Relaxed structures from a DFT study of interstitial B in Ga2O3 (C2/m)

They can include metastable forms and reference structures, such as a clean host or a free molecule. Learned potentials proposed many of the starting structures, and made any amorphous part.

A periodic cell (BGa32O48, charge -1), relaxed in DD-RSH-CAM:
81
Lattice="7.5168 1.5199 -5.6385 -6.1282 7.5993 -0.0024 4.7396 7.5993 5.6432" pbc="T T T"
O 3.414 6.085 -5.249
Ga 5.29 3.046 -4.614
Ga 5.298 6.077 -4.575
O 0.993 7.495 -4.478
O 7.195 3.055 -4.385
Ga 1.993 9.046 -4.256
Ga 8.202 4.526 -3.956
Ga 2.064 6.098 -3.965
O 5.018 1.514 -3.466
O 5.019 4.547 -3.419
O 5.003 7.623 -3.421
B 2.728 8.777 -2.425
O 2.505 2.974 -2.21
O 2.523 5.876 -2.219
O 8.586 7.644 -2.215
O 2.472 12.223 -2.174
O 3.435 9.814 -2.018
Ga -0.738 6.02 -1.653
Ga -0.654 9.085 -1.696
Ga 5.264 10.623 -1.669
Ga 5.473 4.52 -1.649
Ga 5.419 7.6 -1.618
O 6.398 6.073 -1.354
O 0.22 7.523 -1.379
O 0.374 10.595 -1.414
O 6.34 12.145 -1.364
O 0.263 4.521 -1.321
O 6.35 9.15 -1.349
Ga 2.23 1.461 -1.103
Ga 8.308 6.13 -1.059
Ga 2.167 7.398 -1.056
Ga 8.263 9.156 -1.058
Ga 2.189 4.452 -1.036
Ga 2.244 10.772 -0.833
O 4.107 4.508 -0.378
O -2.015 9.117 -0.436
O 10.16 9.145 -0.398
O 4.025 13.718 -0.403
O -2.056 6.042 -0.348
O 4.182 7.554 -0.24
O 4.185 10.799 -0.104
O -4.057 7.6 0.197
O 8.129 7.63 0.346
O 2.045 3.024 0.383
O 2.042 6.049 0.362
O 2.066 9.258 0.449
O 8.132 10.649 0.386
O 2.026 12.229 0.42
Ga -2.171 7.616 1.006
Ga -2.165 10.665 1.005
Ga 3.864 15.181 1.01
Ga 3.946 6.098 1.059
Ga 3.906 9.153 1.101
Ga 3.953 12.172 1.149
O -0.25 7.6 1.316
O -0.257 10.679 1.32
O -0.294 4.543 1.376
O 5.838 6.073 1.395
O 5.814 9.124 1.412
O 5.842 12.179 1.434
Ga 0.679 6.069 1.644
Ga 6.787 7.605 1.63
Ga 0.674 9.147 1.669
Ga 6.781 10.647 1.665
Ga 0.691 12.175 1.699
O -2.321 9.159 2.106
O 3.614 4.578 2.194
O 3.55 7.603 2.221
O 3.56 13.674 2.218
O 3.575 10.649 2.317
O 1.176 15.161 3.364
O 1.063 9.146 3.453
O 1.097 12.146 3.471
Ga 4.001 7.591 3.973
Ga -2.112 12.164 3.988
Ga 4.028 10.597 4.063
O -1.111 13.688 4.226
O 5.028 9.078 4.27
Ga 0.733 10.639 4.626
Ga 0.808 13.682 4.563
O 2.643 10.637 5.297

A periodic cell (BGa32O48, net moment 1 μB), relaxed in DD-RSH-CAM:
81
Lattice="7.5168 1.5199 -5.6385 -6.1282 7.5993 -0.0024 4.7396 7.5993 5.6432" pbc="T T T"
O 3.421 6.085 -5.3
Ga 5.242 3.04 -4.593
Ga 5.296 6.03 -4.62
O 7.115 3.111 -4.425
Ga 2.047 9.207 -4.354
O 1.097 7.644 -4.335
Ga 8.192 4.525 -3.951
Ga 2.111 6.152 -3.979
O 4.972 7.566 -3.477
O 4.992 1.519 -3.43
O 4.942 4.55 -3.434
O 4.601 10.266 -3.101
B 3.386 9.637 -2.939
O 2.531 3.034 -2.189
O 2.504 6.136 -2.182
O 8.642 7.586 -2.213
O 2.478 12.117 -2.154
Ga 5.458 4.552 -1.693
Ga -0.607 6.094 -1.669
Ga 5.398 7.561 -1.671
Ga -0.682 9.117 -1.665
O 2.944 9.217 -1.747
O 6.417 6.068 -1.378
O 0.358 7.64 -1.358
O 0.31 10.626 -1.357
Ga 5.432 10.584 -1.426
O 6.378 12.124 -1.397
O 0.315 4.55 -1.338
O 6.404 9.059 -1.325
Ga 2.217 1.465 -1.161
Ga 2.196 4.571 -1.073
Ga 8.331 6.088 -1.045
Ga 8.321 9.089 -1.044
Ga 2.228 7.566 -0.904
Ga 2.154 10.724 -0.804
O 4.079 4.563 -0.421
O -1.994 6.035 -0.434
O 10.19 9.103 -0.37
O 4.069 13.67 -0.368
O 4.105 7.532 -0.303
O -2.02 9.106 -0.311
O 4.109 10.731 -0.155
O -4.034 7.533 0.058
O 8.17 7.588 0.337
O 2.05 2.996 0.405
O 2.021 6.069 0.397
O 8.136 10.63 0.374
O 2.005 12.183 0.443
O 2.011 9.14 0.478
Ga -2.189 7.464 0.877
Ga -2.213 10.748 0.873
Ga 3.926 15.211 1.03
Ga 3.917 6.109 1.077
Ga 3.966 12.192 1.137
Ga 3.909 9.167 1.161
O -0.31 4.527 1.381
O 5.81 6.071 1.356
O -0.351 7.58 1.392
O 5.824 9.148 1.379
O -0.381 10.596 1.392
O 5.879 12.21 1.421
Ga 6.793 7.603 1.57
Ga 0.652 6.049 1.668
Ga 0.63 9.094 1.713
Ga 6.815 10.664 1.684
Ga 0.612 12.136 1.666
O 3.601 4.538 2.172
O 3.573 7.614 2.222
O 3.665 13.716 2.217
O 3.608 10.676 2.302
O 1.186 15.181 3.299
O 1.083 12.115 3.416
O 1.08 9.102 3.47
Ga 4.016 7.58 3.982
Ga -2.12 12.133 3.963
Ga 4.054 10.627 4.063
O -1.124 13.653 4.21
O 5.035 9.086 4.252
Ga 0.811 13.659 4.459
Ga 0.78 10.633 4.61
O 2.649 10.652 5.269

A periodic cell (BGa32O48, charge +1), relaxed in r2SCAN:
81
Lattice="7.5168 1.5199 -5.6385 -6.1282 7.5993 -0.0024 4.7396 7.5993 5.6432" pbc="T T T"
O 3.41 6.09 -5.318
Ga 5.22 3.044 -4.597
Ga 5.289 6.038 -4.62
O 7.093 3.115 -4.408
O 1.082 7.654 -4.311
Ga 2.046 9.217 -4.323
Ga 2.12 6.162 -3.976
Ga 8.199 4.516 -3.948
O 4.922 7.57 -3.465
O 4.928 1.524 -3.422
O 4.874 4.559 -3.429
O 4.609 10.294 -3.152
B 3.402 9.659 -2.965
O 2.59 3.035 -2.193
O 2.554 6.141 -2.184
O 8.705 7.582 -2.217
O 2.537 12.113 -2.157
O 2.964 9.207 -1.778
Ga 5.447 4.553 -1.698
Ga -0.614 6.085 -1.672
Ga 5.388 7.557 -1.668
Ga -0.689 9.118 -1.671
O 6.428 6.067 -1.386
O 0.359 7.638 -1.367
O 6.415 9.057 -1.35
O 0.322 10.627 -1.372
Ga 5.445 10.592 -1.445
O 6.396 12.132 -1.421
O 0.328 4.545 -1.344
Ga 2.229 1.47 -1.157
Ga 2.212 4.57 -1.073
Ga 8.339 6.085 -1.042
Ga 8.326 9.087 -1.05
Ga 2.233 7.575 -0.918
Ga 2.165 10.722 -0.812
O 4.091 4.564 -0.4
O -1.985 6.024 -0.419
O 10.194 9.111 -0.353
O 4.115 7.543 -0.285
O -2.006 9.107 -0.3
O 4.079 13.669 -0.347
O 4.115 10.727 -0.168
O -4.033 7.532 0.066
O 8.16 7.587 0.329
O 2.046 2.981 0.391
O 2.013 6.06 0.386
O 8.113 10.628 0.351
O 2.001 12.194 0.436
O 2.003 9.135 0.451
Ga -2.2 7.472 0.89
Ga -2.218 10.724 0.9
Ga 3.911 15.211 1.04
Ga 3.899 6.098 1.088
Ga 3.952 12.193 1.14
Ga 3.898 9.159 1.155
O -0.319 4.521 1.399
O 5.794 6.068 1.373
O -0.361 7.575 1.407
O 5.813 9.149 1.389
O -0.387 10.589 1.406
O 5.87 12.218 1.431
Ga 6.791 7.603 1.579
Ga 0.659 6.044 1.675
Ga 0.641 9.086 1.716
Ga 6.817 10.668 1.688
Ga 0.615 12.135 1.67
O 3.544 4.521 2.184
O 3.516 7.608 2.23
O 3.604 13.717 2.227
O 3.552 10.674 2.297
O 1.244 15.182 3.302
O 1.145 12.109 3.406
O 1.136 9.1 3.463
Ga 4.013 7.584 3.988
Ga -2.129 12.138 3.97
Ga 4.047 10.627 4.058
O 5.047 9.091 4.239
O -1.114 13.654 4.202
Ga 0.825 13.652 4.457
Ga 0.79 10.633 4.603
O 2.654 10.649 5.281
